Relaxed structures: In2GaAl4As7

One point defect at a time was put into In2GaAl4As7: In vacancy (site 1 of 2); Ga interstitial. The perfect cell has 42 atoms. Its lattice was held, and the atoms relaxed.

In2GaAl4As7 (R3m), relaxed in r2SCAN (VASP):
{"group": "R3m", "cell": {"a": 4.097, "c": 70.402}, "sites": [["Al", "3a", 0, 0, 0.1428], ["Al", "3a", 0, 0, 0.2865], ["Al", "3a", 0, 0, 0.5737], ["Al", "3a", 0, 0, 0.7119], ["As", "3a", 0, 0, 0.0343], ["As", "3a", 0, 0, 0.1775], ["As", "3a", 0, 0, 0.3213], ["As", "3a", 0, 0, 0.4652], ["As", "3a", 0, 0, 0.6087], ["As", "3a", 0, 0, 0.7466], ["As", "3a", 0, 0, 0.8961], ["Ga", "3a", 0, 0, 0.9993], ["In", "3a", 0, 0, 0.4277], ["In", "3a", 0, 0, 0.8586]]}

In2GaAl4As7 (started in R3m), relaxed in PBEsol (VASP) (doubtful: it relaxed to a cell whose proportions differ from the given one's by over 8%):
{"group": "Cm", "cell": {"a": 7.094, "b": 4.096, "c": 23.558, "beta": 95.76}, "sites": [["Al", "2a", 0.0737, 0.5, 0.7209], ["Al", "2a", 0.1427, 0, 0.4282], ["Al", "2a", 0.2119, 0.5, 0.1357], ["Al", "2a", 0.2864, 0, 0.8593], ["As", "2a", 0.0342, 0, 0.1028], ["As", "2a", 0.1086, 0.5, 0.826], ["As", "2a", 0.1774, 0, 0.5325], ["As", "2a", 0.2467, 0.5, 0.24], ["As", "2a", 0.3215, 0, 0.9642], ["As", "2a", 0.3961, 0.5, 0.6879], ["As", "2a", 0.4652, 0, 0.3955], ["Ga", "2a", 0.4994, 0.5, 0.9979], ["In", "2a", 0.3585, 0.5, 0.5757], ["In", "2a", 0.4278, 0, 0.2833]]}

A neutral In vacancy (site 1 of 2) in In2GaAl4As7 (R3m), 42-atom cell, spin-polarized, relaxed in r2SCAN (VASP):
41
Lattice="-6.1458 -3.5483 0 6.1458 -3.5483 0 2.0486 1.1828 23.4673" pbc="T T T"
As 2.049 -3.551 2.405
As -2.051 -3.547 2.405
As 0.002 0.001 2.406
Al -4.097 -2.365 3.203
Al 0 -2.366 3.182
Al 4.097 -2.365 3.182
As -0.001 -2.366 5.634
As 4.097 -2.366 5.634
As -4.098 -2.366 5.666
In -0.013 -4.724 6.714
In -2.037 -1.176 6.713
In 2.048 -1.197 6.714
As -0.027 -4.716 9.344
As -2.024 -1.168 9.344
As 2.048 -1.213 9.344
Al 2.048 -3.592 10.162
Al -2.087 -3.527 10.162
Al 0.037 0.021 10.162
As 2.048 -3.966 12.61
As -2.411 -3.34 12.61
As 0.362 0.209 12.609
In -0.001 -2.365 13.355
In 4.097 -2.366 13.355
As 0.001 -2.365 16.047
As 4.098 -2.365 16.047
As -4.096 -2.365 16.231
Al -0.034 -4.71 16.843
Al -2.013 -1.162 16.845
Al 2.05 -1.222 16.843
As 0.002 -4.731 19.335
As -2.047 -1.182 19.337
As 2.05 -1.181 19.335
Al -2.049 -3.547 20.119
Al 2.049 -3.549 20.119
Al 0.003 0.002 20.119
As -2.049 -3.55 22.592
As 2.047 -3.548 22.592
As 0 0 22.592
Ga -4.096 -2.365 23.399
Ga -0.003 -2.365 23.397
Ga 4.096 -2.368 23.397

A neutral In vacancy (site 1 of 2) in In2GaAl4As7 (R3m), 42-atom cell, spin-polarized, relaxed in PBEsol (VASP) (doubtful: it relaxed to a cell whose proportions differ from the given one's by over 8%):
41
Lattice="-6.144 -3.5472 0 6.144 -3.5472 0 2.048 1.1824 23.4386" pbc="T T T"
As 2.048 -3.551 2.4
As -2.052 -3.545 2.4
As 0.003 0.002 2.399
Al -4.096 -2.365 3.21
Al 0 -2.365 3.183
Al 4.096 -2.365 3.183
As 0 -2.365 5.65
As 4.095 -2.365 5.65
As -4.097 -2.366 5.69
In -0.015 -4.722 6.747
In -2.034 -1.174 6.745
In 2.047 -1.2 6.747
As -0.029 -4.712 9.373
As -2.017 -1.165 9.371
As 2.049 -1.217 9.373
Al 2.05 -3.597 10.206
Al -2.09 -3.521 10.206
Al 0.043 0.025 10.207
As 2.05 -4.043 12.655
As -2.476 -3.297 12.655
As 0.431 0.249 12.658
In 0.002 -2.365 13.354
In 4.097 -2.364 13.354
As -4.098 -2.366 15.957
As 0 -2.366 16.033
As 4.095 -2.365 16.033
Al 0.021 -4.743 16.767
Al -2.071 -1.195 16.766
Al 2.047 -1.158 16.767
As 0.005 -4.732 19.279
As -2.052 -1.185 19.279
As 2.049 -1.177 19.279
Al -2.048 -3.547 20.058
Al 2.048 -3.548 20.058
Al 0.001 0.001 20.057
As -2.047 -3.55 22.55
As 2.046 -3.545 22.55
As -0.002 -0.001 22.55
Ga -4.095 -2.364 23.351
Ga -0.003 -2.364 23.353
Ga 4.095 -2.368 23.353

A neutral Ga interstitial in In2GaAl4As7 (R3m), 42-atom cell, relaxed in r2SCAN (VASP):
43
Lattice="-6.1458 -3.5483 0 6.1458 -3.5483 0 2.0486 1.1828 23.4673" pbc="T T T"
As 6.15 -3.491 2.287
As -2.042 -3.489 2.382
As 2.055 -3.49 2.382
Al 2.031 -5.869 3.07
Al 0.007 -2.28 3.073
Al 4.127 -2.319 3.073
As 1.823 -5.989 5.54
As 4.324 -2.438 5.543
As 0.003 -2.051 5.543
In 3.776 -4.861 6.694
In 0.006 -4.307 6.693
In 2.371 -1.307 6.693
Ga 6.139 -3.497 7.186
As 4.003 -4.73 9.359
As -0.008 -4.579 9.354
As 2.128 -1.183 9.354
Al 6.14 -3.497 9.866
Al -2.056 -3.497 10.19
Al 2.042 -3.498 10.19
As 6.14 -3.497 12.369
As -2.054 -3.497 12.594
As 2.042 -3.496 12.594
In 1.992 -5.891 13.53
In -0.006 -2.254 13.532
In 4.144 -2.344 13.532
As 2.038 -5.865 16.16
As -0.002 -2.301 16.163
As 4.104 -2.317 16.163
Al 0 -4.674 16.924
Al 4.092 -4.679 16.924
Al 2.05 -1.129 16.924
As 0.006 -4.673 19.378
As 4.092 -4.679 19.378
As 2.054 -1.124 19.378
Al -2.04 -3.495 20.15
Al 2.051 -3.485 20.15
Al 6.142 -3.495 20.141
As -2.037 -3.494 22.6
As 2.054 -3.483 22.6
As 6.142 -3.495 22.594
Ga 2.052 -5.857 23.299
Ga 0.007 -2.307 23.356
Ga 4.104 -2.307 23.356

A neutral Ga interstitial in In2GaAl4As7 (R3m), 42-atom cell, relaxed in PBEsol (VASP) (doubtful: it relaxed to a cell whose proportions differ from the given one's by over 8%):
43
Lattice="-6.144 -3.5472 0 6.144 -3.5472 0 2.048 1.1824 23.4386" pbc="T T T"
As 6.147 -3.491 2.276
As -2.043 -3.489 2.38
As 2.053 -3.49 2.38
Al 2.028 -5.869 3.064
Al 0.006 -2.28 3.067
Al 4.124 -2.32 3.067
As 1.793 -6.004 5.533
As 4.355 -2.456 5.536
As 0.003 -2.012 5.536
In 3.767 -4.865 6.655
In 0.007 -4.292 6.655
In 2.382 -1.313 6.655
Ga 6.143 -3.493 7.269
As 4.02 -4.719 9.322
As -0.007 -4.594 9.319
As 2.115 -1.174 9.319
Al 6.14 -3.494 9.929
Al -2.054 -3.494 10.154
Al 2.043 -3.496 10.154
As 6.139 -3.495 12.4
As -2.051 -3.496 12.568
As 2.043 -3.493 12.568
In 2.007 -5.88 13.517
In -0.005 -2.269 13.522
In 4.129 -2.334 13.522
As 2.038 -5.863 16.136
As -0.004 -2.304 16.142
As 4.1 -2.316 16.142
Al -0.001 -4.674 16.901
Al 4.088 -4.679 16.901
Al 2.048 -1.128 16.901
As 0.006 -4.674 19.356
As 4.089 -4.679 19.356
As 2.051 -1.123 19.356
Al -2.04 -3.496 20.125
Al 2.049 -3.483 20.125
Al 6.138 -3.496 20.118
As -2.036 -3.495 22.579
As 2.052 -3.48 22.579
As 6.139 -3.495 22.573
Ga 2.052 -5.855 23.265
Ga 0.005 -2.306 23.331
Ga 4.101 -2.308 23.331
